Cubic LiAuTe from first principles

This crystal was modelled from NaAuTe (F-43m) by replacing Na by Li.

Method
Quantum ESPRESSO relaxed the cell in PBEsol, with GBRV 1.5 ultrasoft PBEsol pseudopotentials, cutoffs of 45 Ry for the orbitals and 360 Ry for the density, and Gaussian smearing of 0.1 eV. A copy was also relaxed with the hybrid HSE06 (VASP), the machine-learned potential PET-MAD-S 1.6 and r2SCAN (VASP).

Computing times, on virtual CPUs of a shared Intel Xeon server
Method | k-points | One run
PBEsol (Quantum ESPRESSO) | 9×9×9 | 52 s on 1 CPU
r2SCAN (VASP) | 9×9×9 | not given
mBEEF (VASP) | 9×9×9 | not given
HSE06 (VASP) | 8×8×8 | not given
HSEsol (VASP) | 8×8×8 | not given
RPA@r2SCAN (VASP) | n/a | not given
PET-MAD-S 1.6 | n/a | under 1 s on 1 CPU
One run is the wall time to compute the 3-atom cell from scratch, at fixed geometry with those k-points, plus any analysis of its bands, orbitals and charges, which differs between methods. HSE06 (VASP) takes its exact exchange from every second k-point along each axis. HSEsol (VASP) takes its exact exchange from every second k-point along each axis. The RPA's time for a cell covers about twenty starts of its program, on the primitive cell and several k-meshes, which count as one run.

HSE06 tends to make a metal's bands too wide and its moments too large, so a GGA is often nearer to measurement. The density of states is a broadened average over interpolated bands, and can be 20% or more from the value at the Fermi level itself.

Structure
The crystal is cubic (F-43m). Its primitive cell in POSCAR format:
LiAuTe
1.0
0 3.2021 3.2021
3.2021 0 3.2021
3.2021 3.2021 0
Li Te Au
1 1 1
Direct
0 0 0
0.5 0.5 0.5
0.75 0.75 0.75

Stability
At 0 K, PBEsol finds no imaginary vibration at the zone centre. The RPA's numerical error is about 5 meV per atom in a crystal with a clear gap and 15 in one without, or at times three times that, so it doesn't resolve smaller differences. In RPA@r2SCAN (VASP), at the PBEsol geometry and so with some strain energy, this crystal's formation energy from the elements is −0.577 eV/atom.

Properties
Property | PBEsol | HSE06 | PET-MAD-S 1.6 | r2SCAN
Formation energy (eV/atom) | −0.540 | −0.649 | −0.615 | −0.636
Volume per atom (Å³) | 21.89 | 22.15 | 22.47 | 22.26
Bulk modulus (GPa) | 63 | n/a | 56 | n/a
Density of states at E_F (states/eV per atom) | 0.06 | 0.01 | n/a | 0.02
Shear modulus (GPa) | 20 | n/a | 18 | n/a
Debye temperature from elasticity (K) | 183 | n/a | 178 | n/a
Highest phonon at Γ (cm⁻¹) | 234 | n/a | 211 | n/a

It has no band gap in PBEsol. It has none in HSE06 or HSEsol either.